Crystal record: SrV2Hg2 (C2/m)

The starting structure is that of SrHg2Sn2 (C2/m), with Sn replaced by V.

VASP relaxed the atoms and the lattice in PBE, with PBE PAW potentials (V_pv, Sr_sv, Hg), a 520 eV cutoff, Gaussian smearing of 0.1 eV and 6×6×3 k-points along the computed cell's own vectors. The spins are collinear and spin–orbit coupling is left out, so no moment has an orbital part. An atom's moment is the part within a sphere round it, so the atoms' moments needn't add up to the cell's. In a test, a search of spin orders like the one below ended with antiparallel spins for three in four known antiferromagnets, and with parallel ones for seven in eight ferromagnets.

Computing times, on virtual CPUs of a shared server
Method | k-points | Work | Runs | Total CPU time
PBE (VASP) | 6×6×3 | 1 cell of 10 atoms, relaxed | 7 | 8.5 h
A total includes any relaxation, mostly from another method's geometry, and further runs for band edges, spin states, other properties or references, whose cells and meshes can differ.

A machine-learned potential finds that the relaxed structure, once disturbed, distorts and gains about 18 meV per atom or more. The atoms moved far, or the cell changed much in shape, as it relaxed. So its bonds may not be those of the starting structure. The PBE formation energy is against the pure elements, each relaxed by the same method, and has no fitted corrections. In a test on known compounds, such values lay typically 0.05 eV per atom from measured enthalpies, and over 0.18 in one case of ten.

The crystal is monoclinic, C2/m (No. 12), with a = 9.970 Å, b = 5.402 Å, c = 9.692 Å, β = 117.1°. These and the sites are of the conventional cell, and the computed one has 10 atoms.

Element | Site | Position | Spin moment in PBE (μB)
V | 4i | 0.9152, 0, 0.0160 | −0.02
V | 4i | 0.5470, 0, 0.4367 | 0.17
Sr | 4i | 0.2040, 0, 0.7108 | 0.00
Hg | 4i | 0.1404, 0, 0.3312 | 0.00
Hg | 4i | 0.4116, 0, 0.1086 | 0.00

Property | Method and value
Net spin moment of the 10-atom cell | PBE gives 0.38 μB
Formation energy | PBE gives 0.274 eV/atom
Volume | PBE gives 23.24 Å³ per atom

In PBE the state given has parallel spins, and no gap or one of under 0.1 eV. Its spins started with sizes of 2.5 μB on V. The crystal was first relaxed from a start with parallel spins, and two other patterns of signs were then tried at that geometry. The first state is the one given. The nearest other had antiparallel spins that cancel, and lay within 1 meV per atom of V of it, above or below. So small a difference leaves the true order open. The relaxation kept the symmetry of the atoms and their starting spins. Any distortions of under 0.02 Å were then averaged out.

As the formation energy is positive, the crystal is unstable against its elements in this method.